Relaxed structures: MoSSe

Sheets with different numbers of (010) layers were taken from layered MoSSe, stacked as in the bulk. Indices refer to the conventional cell of the ordered crystal (Pnnm). On the hexagonal axes of the simpler crystal in which S and Se aren't told apart, (010) is of the type {0001}. Each sheet stands free in vacuum, and its atoms and in-plane lattice relaxed.

MoSSe (Pnnm), relaxed in HSE06+D3 (VASP):
{"group": "Pnnm", "cell": {"a": 5.526, "b": 12.857, "c": 3.198}, "sites": [["Mo", "4g", 0.1556, 0.25, 0], ["S", "4g", 0.1772, 0.633, 0], ["Se", "4g", 0.1785, 0.8821, 0]]}

MoSSe (Pnnm), relaxed in rVV10 (our DFT code):
{"group": "Pnnm", "cell": {"a": 5.674, "b": 12.845, "c": 3.285}, "sites": [["Mo", "4g", 0.1529, 0.2499, 0], ["S", "4g", 0.1797, 0.6311, 0], ["Se", "4g", 0.1816, 0.8854, 0]]}

A sheet of MoSSe (Pnnm), 1 layer, relaxed in HSE06+D3 (VASP):
6
Lattice="3.2005 0 0 0 5.5327 0 0 0 16.4782" pbc="T T F"
Se 0 0.998 6.537
S 1.6 3.765 6.736
Mo 1.6 1.92 8.236
Mo 0 4.686 8.242
S 0 0.998 9.742
Se 1.6 3.764 9.942

A sheet of MoSSe (Pnnm), 1 layer, relaxed in rVV10 (our DFT code):
6
Lattice="3.2811 0 0 0 5.67 0 0 0 16.4782" pbc="T T F"
Se 0 1.023 6.498
S 1.641 3.858 6.713
Mo 1.641 1.968 8.237
Mo 0 4.803 8.241
S 0 1.023 9.765
Se 1.641 3.858 9.98

A sheet of MoSSe (Pnnm), 1 layer, relaxed in r2SCAN+D3(BJ) (our DFT code):
6
Lattice="3.2366 0 0 0 5.5949 0 0 0 16.4782" pbc="T T F"
Se 0 1.009 6.532
S 1.618 3.807 6.733
Mo 1.618 1.942 8.236
Mo 0 4.739 8.242
S 0 1.009 9.745
Se 1.618 3.807 9.947

A sheet of MoSSe (Pnnm), 2 layers, relaxed in HSE06+D3 (VASP):
12
Lattice="3.1991 0 0 0 5.5298 0 0 0 22.9006" pbc="T T F"
Se 0 0.991 6.512
S 1.6 3.754 6.709
Mo 1.6 1.912 8.212
Mo 0 4.676 8.215
S 0 0.988 9.717
Se 1.6 3.758 9.914
Se 1.6 1.772 12.986
S 0 4.541 13.184
Mo 0 0.854 14.686
Mo 1.6 3.618 14.688
S 1.6 1.776 16.191
Se 0 4.539 16.389

A sheet of MoSSe (Pnnm), 2 layers, relaxed in rVV10 (our DFT code):
12
Lattice="3.2827 0 0 0 5.6719 0 0 0 22.9006" pbc="T T F"
Se 0 1.026 6.492
S 1.641 3.859 6.705
Mo 1.641 1.97 8.231
Mo 0 4.805 8.232
S 0 1.021 9.758
Se 1.641 3.865 9.973
Se 1.641 1.807 12.928
S 0 4.65 13.142
Mo 0 0.867 14.669
Mo 1.641 3.702 14.67
S 1.641 1.813 16.196
Se 0 4.646 16.409

A sheet of MoSSe (Pnnm), 2 layers, relaxed in r2SCAN+D3(BJ) (our DFT code):
12
Lattice="3.2357 0 0 0 5.5923 0 0 0 22.9006" pbc="T T F"
Se 0 1.008 6.549
S 1.618 3.802 6.748
Mo 1.618 1.939 8.254
Mo 0 4.734 8.256
S 0 1.004 9.762
Se 1.618 3.807 9.961
Se 1.618 1.786 12.94
S 0 4.588 13.139
Mo 0 0.858 14.645
Mo 1.618 3.653 14.647
S 1.618 1.791 16.153
Se 0 4.584 16.352

A sheet of MoSSe (Pnnm), 3 layers, relaxed in HSE06+D3 (VASP):
18
Lattice="3.1985 0 0 0 5.529 0 0 0 29.3229" pbc="T T F"
Se 0 0.993 6.502
S 1.599 3.755 6.7
Mo 1.599 1.913 8.203
Mo 0 4.677 8.206
S 0 0.99 9.708
Se 1.599 3.759 9.905
Se 1.599 1.774 12.962
S 0 4.546 13.157
Mo 0 0.857 14.662
Mo 1.599 3.622 14.661
S 1.599 1.781 16.166
Se 0 4.539 16.361
Se 0 0.995 19.418
S 1.599 3.755 19.615
Mo 1.599 1.913 21.117
Mo 0 4.678 21.12
S 0 0.991 22.623
Se 1.599 3.757 22.82

A sheet of MoSSe (Pnnm), 3 layers, relaxed in rVV10 (our DFT code):
18
Lattice="3.2834 0 0 0 5.6727 0 0 0 29.3229" pbc="T T F"
Se 0 1.027 6.491
S 1.642 3.86 6.704
Mo 1.642 1.971 8.23
Mo 0 4.806 8.23
S 0 1.022 9.757
Se 1.642 3.866 9.971
Se 1.642 1.803 12.922
S 0 4.65 13.133
Mo 0 0.865 14.663
Mo 1.642 3.701 14.66
S 1.642 1.814 16.189
Se 0 4.64 16.401
Se 0 1.03 19.352
S 1.642 3.858 19.566
Mo 1.642 1.969 21.093
Mo 0 4.807 21.093
S 0 1.023 22.619
Se 1.642 3.863 22.832

A sheet of MoSSe (Pnnm), 3 layers, relaxed in r2SCAN+D3(BJ) (our DFT code):
18
Lattice="3.235 0 0 0 5.5908 0 0 0 29.3229" pbc="T T F"
Se 0 1.005 6.571
S 1.617 3.798 6.77
Mo 1.617 1.936 8.276
Mo 0 4.73 8.278
S 0 1.001 9.784
Se 1.617 3.803 9.983
Se 1.617 1.791 12.957
S 0 4.596 13.153
Mo 0 0.865 14.663
Mo 1.617 3.661 14.66
S 1.617 1.801 16.169
Se 0 4.586 16.366
Se 0 1.008 19.34
S 1.617 3.797 19.539
Mo 1.617 1.935 21.045
Mo 0 4.731 21.047
S 0 1.002 22.553
Se 1.617 3.801 22.752
